Relaxed structures: ScB2

Hydrostatic pressure was applied to ScB2. The atoms and the lattice relaxed at each pressure.

ScB2 (P6/mmm), relaxed in PBE (VASP):
{"group": "P6/mmm", "cell": {"a": 3.144, "c": 3.528}, "sites": [["B", "2d", "1/3", "2/3", 0.5], ["Sc", "1a", 0, 0, 0]]}

ScB2 (P6/mmm), at 3 GPa, relaxed in PBE (VASP):
{"group": "P6/mmm", "cell": {"a": 3.13, "c": 3.506}, "sites": [["B", "2d", "1/3", "2/3", 0.5], ["Sc", "1a", 0, 0, 0]]}

ScB2 (P6/mmm), at 3 GPa, relaxed in r2SCAN (GPAW):
{"group": "P6/mmm", "cell": {"a": 3.127, "c": 3.505}, "sites": [["B", "2d", "1/3", "2/3", 0.5], ["Sc", "1a", 0, 0, 0]]}

ScB2 (P6/mmm), at 3 GPa, relaxed in LDA (SIESTA):
{"group": "P6/mmm", "cell": {"a": 3.095, "c": 3.415}, "sites": [["B", "2d", "1/3", "2/3", 0.5], ["Sc", "1a", 0, 0, 0]]}

ScB2 (P6/mmm), at 6 GPa, relaxed in PBE (VASP):
{"group": "P6/mmm", "cell": {"a": 3.116, "c": 3.486}, "sites": [["B", "2d", "1/3", "2/3", 0.5], ["Sc", "1a", 0, 0, 0]]}

ScB2 (P6/mmm), at 6 GPa, relaxed in r2SCAN (GPAW):
{"group": "P6/mmm", "cell": {"a": 3.114, "c": 3.486}, "sites": [["B", "2d", "1/3", "2/3", 0.5], ["Sc", "1a", 0, 0, 0]]}

ScB2 (P6/mmm), at 6 GPa, relaxed in LDA (SIESTA):
{"group": "P6/mmm", "cell": {"a": 3.083, "c": 3.397}, "sites": [["B", "2d", "1/3", "2/3", 0.5], ["Sc", "1a", 0, 0, 0]]}

ScB2 (P6/mmm), at 12 GPa, relaxed in PBE (VASP):
{"group": "P6/mmm", "cell": {"a": 3.091, "c": 3.449}, "sites": [["B", "2d", "1/3", "2/3", 0.5], ["Sc", "1a", 0, 0, 0]]}

ScB2 (P6/mmm), at 12 GPa, relaxed in PBEsol (Quantum ESPRESSO):
{"group": "P6/mmm", "cell": {"a": 3.076, "c": 3.41}, "sites": [["B", "2d", "1/3", "2/3", 0.5], ["Sc", "1a", 0, 0, 0]]}

ScB2 (P6/mmm), at 12 GPa, relaxed in r2SCAN (GPAW):
{"group": "P6/mmm", "cell": {"a": 3.089, "c": 3.45}, "sites": [["B", "2d", "1/3", "2/3", 0.5], ["Sc", "1a", 0, 0, 0]]}

ScB2 (P6/mmm), at 12 GPa, relaxed in LDA (SIESTA):
{"group": "P6/mmm", "cell": {"a": 3.06, "c": 3.364}, "sites": [["B", "2d", "1/3", "2/3", 0.5], ["Sc", "1a", 0, 0, 0]]}
